Crystal record: Ti2Se3S (Cm)

This crystal was modelled from SnS2 (P-3m1) by replacing 75% of the S by Se in an ordered pattern, then replacing Sn by Ti.

How was it computed?
Structure relaxed by PBE+D3(BJ) in the program VASP. Relaxed separately: r2SCAN+rVV10 (VASP).

Computing times, on virtual CPUs of a shared server
Method | k-points | One run
PBE+D3(BJ) (VASP) | 10×7×10 | 3.4 min on 2 CPUs
r2SCAN+rVV10 (VASP) | 10×7×10 | 2.6 min on 16 CPUs
One run is the wall time to compute the 6-atom cell from scratch, at fixed geometry with those k-points, plus any analysis of its bands, orbitals and charges, which differs between methods.

The density of states is a broadened average over interpolated bands, and can be 20% or more from the value at the Fermi level itself. The formation energy's elemental references include the S8 molecule.

Where are the atoms?
The crystal is monoclinic (Cm). Its primitive cell in extended XYZ format, in Å:
6
Lattice="-3.4445 0 0 0 5.9792 -0.0063 1.7222 -2.9842 -5.8056" pbc="T T T"
Se -1.722 -0.996 -4.217
Se 0 3.973 -1.557
Se -1.722 1.009 -1.54
S 0 2.004 -4.398
Ti -1.722 2.969 -5.768
Ti 0 0.032 -5.765

What does the calculation predict?
Method | Formation energy (eV/atom) | Volume per atom (Å³) | Density of states at E_F (states/eV per atom)
PBE+D3(BJ) | −1.195 | 19.94 | 0.26
r2SCAN+rVV10 | n/a | 21.46 | 0.14

It has no band gap in PBE+D3(BJ), and the states at the Fermi level are mainly Ti d and Se p.